Relaxed structures: LaIr2As2

Films of LaIr2As2 with (100) faces were cut to different thicknesses. Each has the bulk's composition, and bare surfaces. Indices refer to the conventional cell of the ordered crystal (P4/nmm). The in-plane lattice was held at the bulk's, and all atoms relaxed.

LaIr2As2 (P4/nmm), relaxed in PBE (VASP):
{"group": "P4/nmm", "origin": 2, "cell": {"a": 4.327, "c": 10.138}, "sites": [["As", "2a", 0.25, 0.75, 0], ["As", "2c", 0.25, 0.25, 0.6383], ["Ir", "2b", 0.25, 0.75, 0.5], ["Ir", "2c", 0.25, 0.25, 0.881], ["La", "2c", 0.25, 0.25, 0.2472]]}

The (100) surface of LaIr2As2 (P4/nmm), 4.3 Å film, relaxed in PBE (VASP):
10
Lattice="4.3273 0 0 0 10.1386 0 0 0 15.1635" pbc="T T F"
As 2.164 10.082 6.167
As 0 6.577 6.28
La 0 2.357 6.722
Ir 0 9.013 6.713
Ir 2.164 5.389 7.003
Ir 0 4.75 8.16
La 2.164 7.782 8.442
Ir 2.164 1.125 8.451
As 2.164 3.562 8.884
As 0 0.057 8.996

The (100) surface of LaIr2As2 (P4/nmm), 6.5 Å film, relaxed in PBE (VASP):
15
Lattice="4.3273 0 0 0 10.1386 0 0 0 17.3269" pbc="T T F"
As 2.164 0.041 6.274
As 0 6.271 6.373
La 0 2.518 6.583
Ir 0 8.949 6.591
Ir 2.164 5.177 6.773
As 0 0.061 8.663
Ir 2.164 1.201 8.663
As 2.164 3.673 8.663
Ir 0 4.999 8.663
La 2.164 7.684 8.663
Ir 2.164 5.177 10.554
La 0 2.518 10.744
Ir 0 8.949 10.736
As 0 6.271 10.954
As 2.164 0.041 11.053

The (100) surface of LaIr2As2 (P4/nmm), 8.7 Å film, relaxed in PBE (VASP):
20
Lattice="4.3273 0 0 0 10.1386 0 0 0 19.4904" pbc="T T F"
As 2.164 10.136 6.223
As 0 6.182 6.395
Ir 0 8.899 6.51
La 0 2.532 6.662
Ir 2.164 5.118 6.857
La 2.164 7.692 8.533
Ir 2.164 1.145 8.583
As 0 10.119 8.616
Ir 0 5.039 8.714
As 2.164 3.631 8.798
As 0 6.507 10.693
Ir 2.164 5.099 10.776
As 2.164 0.02 10.874
Ir 0 8.993 10.908
La 0 2.447 10.958
Ir 0 5.02 12.633
La 2.164 7.606 12.828
Ir 2.164 1.24 12.98
As 2.164 3.957 13.096
As 0 0.003 13.268
